Relaxed structures: Sn3Ge5

A uniaxial stress strained Sn3Ge5 along [1-100]. Positive strain is tensile. The atoms and the rest of the lattice relaxed, so that the only stress is the imposed one.

Sn3Ge5 (P3m1), relaxed in PBE (GPAW):
{"group": "P3m1", "cell": {"a": 4.307, "c": 28.264}, "sites": [["Ge", "1a", 0, 0, 0.209], ["Ge", "1a", 0, 0, 0.2971], ["Ge", "1a", 0, 0, 0.7973], ["Ge", "1a", 0, 0, 0.9527], ["Ge", "1b", "1/3", "2/3", 0.0807], ["Ge", "1b", "1/3", "2/3", 0.5808], ["Ge", "1b", "1/3", "2/3", 0.6695], ["Ge", "1c", "2/3", "1/3", 0.3238], ["Ge", "1c", "2/3", "1/3", 0.413], ["Ge", "1c", "2/3", "1/3", 0.9261], ["Sn", "1a", 0, 0, 0.0477], ["Sn", "1a", 0, 0, 0.4461], ["Sn", "1a", 0, 0, 0.5473], ["Sn", "1a", 0, 0, 0.7029], ["Sn", "1b", "1/3", "2/3", 0.1759], ["Sn", "1c", "2/3", "1/3", 0.8302]]}

Sn3Ge5 (P3m1), -1% uniaxial strain along [1-100], relaxed in PBE (GPAW):
{"group": "Cm", "cell": {"a": 7.386, "b": 4.321, "c": 28.299, "beta": 90.01}, "sites": [["Ge", "2a", 0, 0, 0.2971], ["Ge", "2a", 0.0003, 0, 0.7972], ["Ge", "2a", 0.1646, 0.5, 0.4129], ["Ge", "2a", 0.1651, 0.5, 0.9261], ["Ge", "2a", 0.1655, 0.5, 0.3238], ["Ge", "2a", 0.335, 0, 0.6694], ["Ge", "2a", 0.3354, 0, 0.5808], ["Ge", "2a", 0.3355, 0, 0.0808], ["Ge", "2a", 0.4993, 0.5, 0.2091], ["Ge", "2a", 0.4994, 0.5, 0.9527], ["Sn", "2a", 0.0002, 0, 0.0476], ["Sn", "2a", 0.0004, 0, 0.5472], ["Sn", "2a", 0.1654, 0.5, 0.8303], ["Sn", "2a", 0.3347, 0, 0.1758], ["Sn", "2a", 0.4995, 0.5, 0.4462], ["Sn", "2a", 0.4998, 0.5, 0.7029]]}

Sn3Ge5 (P3m1), +1% uniaxial strain along [1-100], relaxed in PBE (GPAW):
{"group": "Cm", "cell": {"a": 7.535, "b": 4.294, "c": 28.226, "beta": 90.01}, "sites": [["Ge", "2a", 0.0003, 0, 0.7974], ["Ge", "2a", 0.1683, 0.5, 0.6696], ["Ge", "2a", 0.1687, 0.5, 0.5807], ["Ge", "2a", 0.1687, 0.5, 0.0806], ["Ge", "2a", 0.3314, 0, 0.4132], ["Ge", "2a", 0.3318, 0, 0.9262], ["Ge", "2a", 0.3322, 0, 0.3237], ["Ge", "2a", 0.4993, 0.5, 0.2089], ["Ge", "2a", 0.4993, 0.5, 0.9526], ["Ge", "2a", 0.4999, 0.5, 0.2972], ["Sn", "2a", 0.0003, 0, 0.0478], ["Sn", "2a", 0.0004, 0, 0.5474], ["Sn", "2a", 0.1679, 0.5, 0.176], ["Sn", "2a", 0.3321, 0, 0.8301], ["Sn", "2a", 0.4995, 0.5, 0.446], ["Sn", "2a", 0.4999, 0.5, 0.7027]]}

Sn3Ge5 (P3m1), +2% uniaxial strain along [1-100], relaxed in PBE (GPAW):
{"group": "Cm", "cell": {"a": 7.609, "b": 4.285, "c": 28.176, "beta": 90.01}, "sites": [["Ge", "2a", 0.0004, 0, 0.7974], ["Ge", "2a", 0.1699, 0.5, 0.6697], ["Ge", "2a", 0.1703, 0.5, 0.0804], ["Ge", "2a", 0.1703, 0.5, 0.5806], ["Ge", "2a", 0.3297, 0, 0.4134], ["Ge", "2a", 0.3306, 0, 0.9262], ["Ge", "2a", 0.3309, 0, 0.3237], ["Ge", "2a", 0.4988, 0.5, 0.9525], ["Ge", "2a", 0.4991, 0.5, 0.2088], ["Ge", "2a", 0.4993, 0.5, 0.2973], ["Sn", "2a", 0.0002, 0, 0.7025], ["Sn", "2a", 0.0006, 0, 0.0479], ["Sn", "2a", 0.0008, 0, 0.5477], ["Sn", "2a", 0.1689, 0.5, 0.1761], ["Sn", "2a", 0.331, 0, 0.8299], ["Sn", "2a", 0.4991, 0.5, 0.446]]}

Sn3Ge5 (P3m1), +2% uniaxial strain along [1-100], other dimensions held, relaxed in PBE (GPAW):
{"group": "Cm", "cell": {"a": 7.609, "b": 4.307, "c": 28.264, "beta": 90.0}, "sites": [["Ge", "2a", 0.0004, 0, 0.2027], ["Ge", "2a", 0.1691, 0.5, 0.3303], ["Ge", "2a", 0.1694, 0.5, 0.4194], ["Ge", "2a", 0.1695, 0.5, 0.9196], ["Ge", "2a", 0.3305, 0, 0.5866], ["Ge", "2a", 0.3312, 0, 0.0738], ["Ge", "2a", 0.3315, 0, 0.6762], ["Ge", "2a", 0.499, 0.5, 0.0474], ["Ge", "2a", 0.4992, 0.5, 0.7912], ["Ge", "2a", 0.4996, 0.5, 0.7028], ["Sn", "2a", 0.0001, 0, 0.2975], ["Sn", "2a", 0.0004, 0, 0.9521], ["Sn", "2a", 0.0005, 0, 0.4523], ["Sn", "2a", 0.1685, 0.5, 0.8239], ["Sn", "2a", 0.3316, 0, 0.1702], ["Sn", "2a", 0.4994, 0.5, 0.554]]}
